Relaxed structures: Fe4Pd5

Films of Fe4Pd5 were cut with (100) or (110) faces. Each has the bulk's composition, and bare surfaces. Indices refer to the conventional cell of the ordered crystal (I4/mmm). On the cubic axes of the simpler crystal in which Fe and Pd aren't told apart, (100) is of the type {110} and (110) is of the type {100}. The in-plane lattice was held at the bulk's, and all atoms relaxed.

The (100) surface of Fe4Pd5 (I4/mmm), 8.0 Å film, spin-polarized, relaxed in PBEsol:
18
Lattice="3.7956 0 0 0 7.9656 0 0 0 19.6836" pbc="T T F"
Pd 0 2.464 6.508
Pd 0 5.501 6.508
Fe 0 0 6.893
Pd 1.898 3.983 7.722
Fe 1.898 1.291 7.89
Fe 1.898 6.674 7.89
Fe 0 0 9.246
Pd 0 2.644 9.164
Pd 0 5.322 9.164
Fe 1.898 3.983 10.437
Pd 1.898 1.339 10.519
Pd 1.898 6.627 10.519
Fe 0 2.691 11.793
Fe 0 5.274 11.793
Pd 0 0 11.962
Fe 1.898 3.983 12.79
Pd 1.898 1.518 13.175
Pd 1.898 6.447 13.175

The (100) surface of Fe4Pd5 (I4/mmm), 8.0 Å film, spin-polarized, relaxed in r2SCAN:
18
Lattice="3.9853 0 0 0 7.9275 0 0 0 19.6836" pbc="T T F"
Pd 0 2.44 6.531
Pd 0 5.487 6.531
Fe 0 0 6.894
Pd 1.993 3.964 7.728
Fe 1.993 1.314 7.892
Fe 1.993 6.613 7.892
Pd 0 2.629 9.182
Pd 0 5.299 9.182
Fe 0 0 9.281
Fe 1.993 3.964 10.402
Pd 1.993 1.335 10.502
Pd 1.993 6.592 10.502
Fe 0 2.649 11.792
Fe 0 5.278 11.792
Pd 0 0 11.956
Fe 1.993 3.964 12.789
Pd 1.993 1.523 13.152
Pd 1.993 6.404 13.152

The (110) surface of Fe4Pd5 (I4/mmm), 11.3 Å film, spin-polarized, relaxed in PBEsol:
18
Lattice="5.9436 0.0018 0 -1.2131 3.5966 0 0 0 22.4771" pbc="T T F"
Pd 0 0 6.432
Fe 3.526 1.189 6.604
Fe 1.204 2.409 6.604
Pd 1.796 0.606 8.407
Pd -0.607 1.798 8.388
Pd 2.934 2.993 8.407
Pd 0 0 10.331
Fe 3.504 1.182 10.342
Fe 1.226 2.416 10.342
Fe 1.833 0.618 12.135
Pd -0.607 1.798 12.146
Fe 2.898 2.98 12.135
Pd 0 0 14.089
Pd 3.541 1.194 14.07
Pd 1.19 2.404 14.07
Fe 1.811 0.611 15.873
Fe 2.92 2.988 15.873
Pd -0.607 1.798 16.046

The (110) surface of Fe4Pd5 (I4/mmm), 11.3 Å film, spin-polarized, relaxed in r2SCAN:
18
Lattice="5.9484 -0.0966 0 -1.2737 3.7763 0 0 0 22.4771" pbc="T T F"
Pd 0 0 6.451
Fe 3.506 1.182 6.626
Fe 1.169 2.497 6.626
Pd 1.796 0.606 8.421
Pd -0.637 1.888 8.401
Pd 2.879 3.074 8.421
Pd 0 0 10.349
Fe 3.506 1.183 10.33
Fe 1.169 2.497 10.33
Fe 1.805 0.609 12.147
Pd -0.637 1.888 12.128
Fe 2.869 3.071 12.147
Pd 0 0 14.076
Pd 3.516 1.186 14.056
Pd 1.159 2.494 14.056
Fe 1.806 0.609 15.851
Fe 2.869 3.071 15.851
Pd -0.637 1.888 16.026
